Relaxed structures: Ta6NbRu5Cu2

One point defect at a time was put into Ta6NbRu5Cu2: Ru-on-Cu antisite (13-fold site); Ru vacancy (site 1 of 5); Cu-on-Ru antisite (site 5 of 5). The perfect cell has 28 atoms. Its lattice was held, and the atoms relaxed.

Ta6NbRu5Cu2 (Pm), relaxed in PBEsol:
{"group": "Pm", "cell": {"a": 6.783, "b": 3.036, "c": 10.71, "beta": 104.41}, "sites": [["Cu", "1a", 0.5673, 0, 0.8576], ["Cu", "1a", 0.8613, 0, 0.299], ["Nb", "1b", 0.8366, 0.5, 0.7714], ["Ru", "1a", 0.1507, 0, 0.739], ["Ru", "1a", 0.2844, 0, 0.4049], ["Ru", "1a", 0.4264, 0, 0.1575], ["Ru", "1a", 0.7239, 0, 0.5605], ["Ru", "1a", 0.9871, 0, 0.9823], ["Ta", "1b", 0.0341, 0.5, 0.511], ["Ta", "1b", 0.1151, 0.5, 0.1998], ["Ta", "1b", 0.2996, 0.5, 0.9433], ["Ta", "1b", 0.4219, 0.5, 0.6379], ["Ta", "1b", 0.5795, 0.5, 0.3618], ["Ta", "1b", 0.7122, 0.5, 0.074]]}

A neutral Ru-on-Cu antisite (13-fold site) in Ta6NbRu5Cu2 (Pm), 28-atom cell, relaxed in PBEsol:
28
Lattice="0 -6.0713 0 6.7819 0 -0.1254 -2.4724 3.0357 10.4212" pbc="T T T"
Ta 4.647 -4.561 0.688
Ta 4.647 -1.51 0.688
Ru 2.49 -3.036 1.552
Ru 2.433 0 1.554
Ta 0.245 -4.575 2.076
Ta 0.245 -1.497 2.076
Cu 5.102 -3.036 3.045
Ru 5.021 0 3.054
Ta 3.018 -4.55 3.668
Ta 3.018 -1.522 3.668
Ru 0.922 -3.036 4.19
Ru 0.981 0 4.228
Ta -1.001 -1.513 5.345
Ta -1.001 1.513 5.345
Ru 3.558 -3.036 5.725
Ru 3.545 0 5.753
Ta 1.324 -1.52 6.604
Ta 1.324 1.52 6.604
Ru -0.777 -3.036 7.678
Ru -0.781 0 7.676
Nb 3.778 -1.519 7.92
Nb 3.778 1.519 7.92
Cu 1.731 -3.036 8.875
Cu 1.733 0 8.871
Ta -0.316 -1.525 9.794
Ta -0.316 1.525 9.794
Ru 4.26 -3.036 10.068
Ru 4.253 0 10.099

A neutral Ru vacancy (site 1 of 5) in Ta6NbRu5Cu2 (Pm), 28-atom cell, relaxed in PBEsol:
27
Lattice="0 -6.0713 0 6.7819 0 -0.1254 -2.4724 3.0357 10.4212" pbc="T T T"
Ta 4.696 -4.585 0.554
Ta 4.696 -1.486 0.554
Ru 2.645 -3.036 1.628
Ru 2.641 0 1.651
Ta 0.436 -4.591 2
Ta 0.436 -1.48 2
Cu 5.164 -3.036 2.807
Cu 5.171 0 2.789
Ta 3.115 -4.554 3.839
Ta 3.115 -1.518 3.839
Ru 0.886 -3.036 4.118
Ru 0.907 0 4.173
Ta -1.23 -1.513 5.254
Ta -1.23 1.513 5.254
Ru 3.298 -3.036 6.048
Ru 3.311 0 6.112
Ta 1.091 -1.513 6.507
Ta 1.091 1.513 6.507
Ru -0.859 -3.036 7.656
Ru -0.872 0 7.679
Nb 3.872 -1.567 8.182
Nb 3.872 1.567 8.182
Cu 1.707 -3.036 8.651
Cu 1.751 0 8.668
Ta -0.236 -1.544 9.786
Ta -0.236 1.544 9.786
Ru -2.435 0 10.354

A neutral Cu-on-Ru antisite (site 5 of 5) in Ta6NbRu5Cu2 (Pm), 28-atom cell, relaxed in PBEsol:
28
Lattice="0 -6.0713 0 6.7819 0 -0.1254 -2.4724 3.0357 10.4212" pbc="T T T"
Ta 4.62 -4.554 0.675
Ta 4.62 -1.518 0.675
Ru 2.479 -3.036 1.611
Ru 2.45 0 1.609
Ta 0.254 -4.549 2.063
Ta 0.254 -1.522 2.063
Cu 5.084 -3.036 3.019
Cu 5.09 0 3.026
Ta 3.019 -4.554 3.689
Ta 3.019 -1.518 3.689
Ru 0.917 -3.036 4.195
Ru 0.911 0 4.237
Ta -1.033 -1.529 5.317
Ta -1.033 1.529 5.317
Ru 3.54 -3.036 5.716
Ru 3.567 0 5.742
Ta 1.335 -1.54 6.604
Ta 1.335 1.54 6.604
Cu -0.777 0 7.6
Ru -0.791 -3.036 7.686
Nb 3.771 -1.522 7.952
Nb 3.771 1.522 7.952
Cu 1.738 -3.036 8.858
Cu 1.723 0 8.864
Ta -0.284 -1.522 9.789
Ta -0.284 1.522 9.789
Ru 4.255 -3.036 10.131
Ru 4.308 0 10.092
